La2ScBiO6 (Fm-3m)

This crystal was modelled from La2FeAlO6 (Fm-3m; itself made from LaAlO3 by substitution) by replacing Fe by Sc, then replacing Al by Bi.

Structure relaxed by r2SCAN in the program VASP. Also run on that structure: the hybrid HSEsol (VASP). Relaxed separately: PBEsol (VASP) and the machine-learned potential MACE-MPA-0.

Computing times, on virtual CPUs of a shared server
Method | k-points | One run
r2SCAN (VASP) | 7×7×7 | 12 min on 1 CPU
PBEsol (VASP) | 7×7×7 | 3.4 min on 1 CPU
LAK (VASP) | 7×7×7 | 2.4 min on 4 CPUs
HSEsol (VASP) | 4×4×4 | 4.9 min on 12 CPUs
MACE-MPA-0 | n/a | under 1 s on 1 CPU
One run is the wall time to compute the 10-atom cell from scratch, at fixed geometry with those k-points, plus any analysis of its bands, orbitals and charges, which differs between methods.

A machine-learned potential finds that this structure, once disturbed, distorts and gains at least 444 meV per atom. Spin-orbit coupling is left out of the properties listed below, though the crystal holds Bi.

The crystal is cubic (Fm-3m). Its primitive cell in POSCAR format:
La2ScBiO6
1.0
0 4.2508 4.2508
4.2508 0 4.2508
4.2508 4.2508 0
O Bi Sc La
6 1 1 2
Direct
0.2381 0.7619 0.2381
0.2381 0.2381 0.7619
0.7619 0.2381 0.2381
0.7619 0.2381 0.7619
0.7619 0.7619 0.2381
0.2381 0.7619 0.7619
0.5 0.5 0.5
0 0 0
0.25 0.25 0.25
0.75 0.75 0.75

Sc has 6 O at 2.02 Å; Bi has 6 O at 2.23 Å.

At 0 K, MACE-MPA-0 finds it unstable, with imaginary vibration at the zone centre (down to 288i cm⁻¹).

Property | Method and value
Band gap (eV) | r2SCAN gives 0.29, HSEsol gives 0.82, PBEsol gives 0.02
Formation energy (eV/atom) | r2SCAN gives −2.705, PBEsol gives −2.520, MACE-MPA-0 gives −2.590
Volume per atom (Å³) | r2SCAN gives 15.36, PBEsol gives 15.10, MACE-MPA-0 gives 15.43